Computed properties of HfZrAlN3 (I4mm)

HfZrAlN3 was modelled from HfZrTiN3 (I4mm; itself made from TiN by substitution) by replacing Ti by Al.

Method
We optimised the atoms and lattice with plane-wave PBEsol, keeping the symmetry. For comparison we relaxed it with the machine-learned potential PET-OMAD-S.

Computing times, on virtual CPUs of a shared Intel Xeon (Granite Rapids) server
Method | k-points | One run
PBEsol | 12×12×12 | 82 s on 1 CPU
r2SCAN | 12×12×12 | 1.9 min on 2 CPUs
PET-OMAD-S | n/a | under 1 s on 1 CPU
One run is the wall time to compute the 6-atom cell from scratch, at fixed geometry with those k-points, plus any analysis of its bands, orbitals and charges, which differs between methods.

The plasma energy is the unscreened one, from the bands' slopes on the Fermi surface, which was sampled on a fine grid of its own, and not on the k-mesh. It is not the plasmon's energy, which is shifted by transitions between bands. Among metals that have been measured, Drude fits to optical data mostly come within 10% of such values for simple and noble metals. They are up to about 40% lower for transition metals and their compounds, and lower still for strongly correlated ones. The mean over directions is a root mean square, and can be far from the value in any one direction: here the values in the basal plane and along c differ by a factor of up to 3.3. Spin-orbit coupling can matter with Hf: in tests on metals with 5d elements, it lowered the plasma energy by 5% typically and 17% at most. The resistivity is only the part that phonons cause in a perfect, ordered crystal, by the Boltzmann equation with harmonic phonons and no thermal expansion. In tests, half of 39 compounds measured 1.2 to 2 times PBEsol's, in part from their defects. A third measured more, carbides often several times as much, and a few somewhat less. Spin-orbit coupling is left out, and can matter with Hf: in tests with Ta, W, Re, Ir and Pt, leaving it out put the resistivity 4 to 36% low. The mean over directions is the inverse of the mean conductivity, and is near a polycrystal's value.

Properties
Property | Method and value
Formation energy (eV/atom) | PBEsol gives −1.564, PET-OMAD-S gives −1.597
Volume per atom (Å³) | PBEsol gives 10.74, PET-OMAD-S gives 10.73
Resistivity from phonons at 300 K (mean over directions), in μΩ cm | PBEsol gives 17.8
Drude plasma energy (mean over directions), in eV | PBEsol gives 5.51

It has no band gap in PBEsol, and the states at the Fermi level are mainly Zr d, Hf d and N p.

Stability
At 0 K, PBEsol finds no imaginary vibration in a supercell of 162 atoms.

Structure
The crystal is tetragonal (I4mm). Its primitive cell in JSON:
{"lattice_angstrom": [[0.0, -3.1188, 0.0], [-3.1188, 0.0, 0.0], [1.5594, -1.5594, -6.6259]], "species": ["N", "N", "N", "Al", "Zr", "Hf"], "fractional": [[0.848, 0.152, 0.3041], [0.1512, 0.8488, 0.6977], [0.5012, 0.4988, 0.9976], [0.9997, 0.0003, 0.0005], [0.3325, 0.6675, 0.335], [0.6674, 0.3326, 0.6652]]}